Relaxed structures: CeAuSn

The amount of La in CeAuSn was varied, by putting it in place of one Ce atom in cells of 24 and 12 atoms. In each cell the atoms and the lattice relaxed.

CeAuSn (P63mc), spin-polarized, relaxed in PBE (VASP):
{"group": "P6_3mc", "cell": {"a": 4.8, "c": 7.642}, "sites": [["Au", "2b", "1/3", "2/3", 0.7145], ["Ce", "2a", 0, 0, 0.0279], ["Sn", "2b", "1/3", "2/3", 0.3024]]}

La substituting for Ce in CeAuSn (P63mc), 25% La, spin-polarized, relaxed in PBE (VASP) (doubtful):
12
Lattice="4.8032 0 0 -2.4016 4.1597 0 0 0 15.4447" pbc="T T T"
La 0 0 0.201
Au 2.402 1.387 1.746
Sn 0 2.773 2.396
Ce 0 0 4.108
Au 0 2.773 5.544
Sn 2.402 1.387 6.212
Ce 0 0 7.938
Au 2.402 1.387 9.359
Sn 0 2.773 10.036
Ce 0 0 11.76
Au 0 2.773 13.176
Sn 2.402 1.387 13.859
